Relaxed structures: Sr2PtZn

In Sr2PtZn, one Zn atom in 6 was replaced by Ga or Hg. All runs used one cell of 24 atoms, in which the atoms and the lattice relaxed.

Sr2PtZn (Amm2), relaxed in PBEsol (VASP):
{"group": "Amm2", "cell": {"a": 4.391, "b": 4.448, "c": 11.296}, "sites": [["Pt", "2a", 0, 0, 0.7014], ["Sr", "2a", 0, 0, 0.9995], ["Sr", "2b", 0.5, 0, 0.2829], ["Zn", "2b", 0.5, 0, 0.5861]]}

Ga substituting for Zn in Sr2PtZn (Amm2), 1 in 6, relaxed in r2SCAN (VASP):
{"group": "Imm2", "cell": {"a": 8.84, "b": 13.653, "c": 11.393}, "sites": [["Ga", "2a", 0, 0, 0.6623], ["Pt", "4c", 0.2475, 0, 0.5507], ["Pt", "8e", 0.2499, 0.1661, 0.0499], ["Sr", "2a", 0, 0, 0.966], ["Sr", "2b", 0, 0.5, 0.4666], ["Sr", "4c", 0.2499, 0.5, 0.7513], ["Sr", "4d", 0, 0.1689, 0.4671], ["Sr", "4d", 0, 0.3318, 0.9674], ["Sr", "8e", 0.2495, 0.167, 0.7503], ["Zn", "2b", 0, 0.5, 0.1601], ["Zn", "4d", 0, 0.1657, 0.1629], ["Zn", "4d", 0, 0.3347, 0.663]]}

Ga substituting for Zn in Sr2PtZn (Amm2), 1 in 6, relaxed in PBEsol (VASP):
{"group": "Imm2", "cell": {"a": 8.747, "b": 13.423, "c": 11.296}, "sites": [["Ga", "2b", 0, 0.5, 0.1632], ["Pt", "4c", 0.2476, 0.5, 0.0496], ["Pt", "8e", 0.2499, 0.3338, 0.5485], ["Sr", "2a", 0, 0, 0.9667], ["Sr", "2b", 0, 0.5, 0.466], ["Sr", "4c", 0.2499, 0.5, 0.7513], ["Sr", "4d", 0, 0.1681, 0.4672], ["Sr", "4d", 0, 0.331, 0.9667], ["Sr", "8e", 0.2498, 0.3328, 0.2505], ["Zn", "2a", 0, 0, 0.6621], ["Zn", "4d", 0, 0.1655, 0.1643], ["Zn", "4d", 0, 0.3342, 0.6641]]}

Hg substituting for Zn in Sr2PtZn (Amm2), 1 in 6, relaxed in r2SCAN (VASP):
{"group": "Imm2", "cell": {"a": 8.941, "b": 13.538, "c": 11.425}, "sites": [["Hg", "2a", 0, 0, 0.8181], ["Pt", "4c", 0.2381, 0.5, 0.4607], ["Pt", "8e", 0.2498, 0.3325, 0.9489], ["Sr", "2a", 0, 0, 0.5297], ["Sr", "2b", 0, 0.5, 0.0321], ["Sr", "4c", 0.2481, 0.5, 0.7508], ["Sr", "4d", 0, 0.163, 0.0312], ["Sr", "4d", 0, 0.3335, 0.535], ["Sr", "8e", 0.2468, 0.3326, 0.2492], ["Zn", "2b", 0, 0.5, 0.3383], ["Zn", "4d", 0, 0.167, 0.3377], ["Zn", "4d", 0, 0.3318, 0.8389]]}

Hg substituting for Zn in Sr2PtZn (Amm2), 1 in 6, relaxed in PBEsol (VASP):
{"group": "Imm2", "cell": {"a": 8.847, "b": 13.318, "c": 11.32}, "sites": [["Hg", "2b", 0, 0.5, 0.1813], ["Pt", "4c", 0.2388, 0, 0.5387], ["Pt", "8e", 0.2497, 0.1675, 0.05], ["Sr", "2a", 0, 0, 0.9679], ["Sr", "2b", 0, 0.5, 0.4699], ["Sr", "4c", 0.2483, 0, 0.2494], ["Sr", "4d", 0, 0.1666, 0.4649], ["Sr", "4d", 0, 0.3363, 0.9683], ["Sr", "8e", 0.2466, 0.1674, 0.7509], ["Zn", "2a", 0, 0, 0.6629], ["Zn", "4d", 0, 0.1681, 0.1628], ["Zn", "4d", 0, 0.333, 0.6634]]}
